Relaxed structures: GaAlPSb

The amount of Ge in GaAlPSb was varied, by putting it in place of one Sb atom in cells of 28 and 16 atoms. In each cell the atoms and the lattice relaxed.

Ge substituting for Sb in GaAlPSb (R3m), 14.3% Ge, relaxed in PBEsol (VASP):
{"group": "R3", "cell": {"a": 10.721, "c": 20.28}, "sites": [["Al", "3a", 0, 0, 0.562], ["Al", "9b", 0.0485, 0.2383, 0.2284], ["Al", "9b", 0.1564, 0.7095, 0.5641], ["Ga", "3a", 0, 0, 0.0704], ["Ga", "9b", 0.0464, 0.2375, 0.7451], ["Ga", "9b", 0.1422, 0.7148, 0.0793], ["Ge", "3a", 0, 0, 0.9501], ["P", "3a", 0, 0, 0.446], ["P", "9b", 0.0469, 0.2363, 0.1122], ["P", "9b", 0.1431, 0.7132, 0.4474], ["Sb", "9b", 0.0522, 0.2416, 0.615], ["Sb", "9b", 0.1407, 0.7154, 0.949]]}

Ge substituting for Sb in GaAlPSb (R3m), 25% Ge, relaxed in PBEsol (VASP):
{"group": "R3m", "cell": {"a": 8.04, "c": 20.29}, "sites": [["Al", "3a", 0, 0, 0.4904], ["Al", "9b", 0.0236, 0.5118, 0.4916], ["Ga", "3a", 0, 0, 0.0018], ["Ga", "9b", 0.1681, 0.3361, 0.3402], ["Ge", "3a", 0, 0, 0.8808], ["P", "3a", 0, 0, 0.3745], ["P", "9b", 0.167, 0.334, 0.7087], ["Sb", "9b", 0.0055, 0.5028, 0.877]]}
